Relaxed structures: Ga2AlAs3

In Ga2AlAs3, one Al atom in 6 (site 2 of 2) was replaced by Zn, Cd or Hg. All runs used one cell of 36 atoms, in which the atoms and the lattice relaxed.

Zn substituting for Al (site 2 of 2) in Ga2AlAs3 (P3m1), 1 in 6, relaxed in PBEsol (GPAW):
{"group": "P31m", "cell": {"a": 6.97, "c": 19.625}, "sites": [["Al", "2b", "1/3", "2/3", 0.8309], ["Al", "3c", 0, 0.6669, 0.1656], ["As", "1a", 0, 0, 0.4587], ["As", "1a", 0, 0, 0.9562], ["As", "2b", "1/3", "2/3", 0.4589], ["As", "2b", "1/3", "2/3", 0.9574], ["As", "3c", 0, 0.3324, 0.6258], ["As", "3c", 0, 0.3336, 0.1252], ["As", "3c", 0, 0.6666, 0.2915], ["As", "3c", 0, 0.6695, 0.7932], ["Ga", "1a", 0, 0, 0.3333], ["Ga", "2b", "1/3", "2/3", 0.3334], ["Ga", "3c", 0, 0.3306, 0.9987], ["Ga", "3c", 0, 0.3332, 0.5007], ["Ga", "3c", 0, 0.6654, 0.6688], ["Zn", "1a", 0, 0, 0.8318]]}

Cd substituting for Al (site 2 of 2) in Ga2AlAs3 (P3m1), 1 in 6, relaxed in PBEsol (GPAW):
{"group": "P31m", "cell": {"a": 6.993, "c": 19.725}, "sites": [["Al", "2b", "1/3", "2/3", 0.1681], ["Al", "3c", 0, 0.6676, 0.8332], ["As", "1a", 0, 0, 0.0365], ["As", "1a", 0, 0, 0.5423], ["As", "2b", "1/3", "2/3", 0.0418], ["As", "2b", "1/3", "2/3", 0.5417], ["As", "3c", 0, 0.3308, 0.3759], ["As", "3c", 0, 0.3348, 0.8731], ["As", "3c", 0, 0.6527, 0.21], ["As", "3c", 0, 0.6668, 0.708], ["Cd", "1a", 0, 0, 0.1675], ["Ga", "1a", 0, 0, 0.6669], ["Ga", "2b", "1/3", "2/3", 0.6666], ["Ga", "3c", 0, 0.3325, 0.5005], ["Ga", "3c", 0, 0.3335, 0.999], ["Ga", "3c", 0, 0.6633, 0.3337]]}

Hg substituting for Al (site 2 of 2) in Ga2AlAs3 (P3m1), 1 in 6, relaxed in PBEsol (GPAW):
{"group": "P31m", "cell": {"a": 6.993, "c": 19.742}, "sites": [["Al", "2b", "1/3", "2/3", 0.1676], ["Al", "3c", 0, 0.6675, 0.833], ["As", "1a", 0, 0, 0.0358], ["As", "1a", 0, 0, 0.5424], ["As", "2b", "1/3", "2/3", 0.0416], ["As", "2b", "1/3", "2/3", 0.5417], ["As", "3c", 0, 0.3308, 0.3762], ["As", "3c", 0, 0.3348, 0.8729], ["As", "3c", 0, 0.6512, 0.2105], ["As", "3c", 0, 0.6668, 0.708], ["Ga", "1a", 0, 0, 0.6669], ["Ga", "2b", "1/3", "2/3", 0.6666], ["Ga", "3c", 0, 0.3325, 0.5007], ["Ga", "3c", 0, 0.334, 0.9987], ["Ga", "3c", 0, 0.6635, 0.3341], ["Hg", "1a", 0, 0, 0.1672]]}
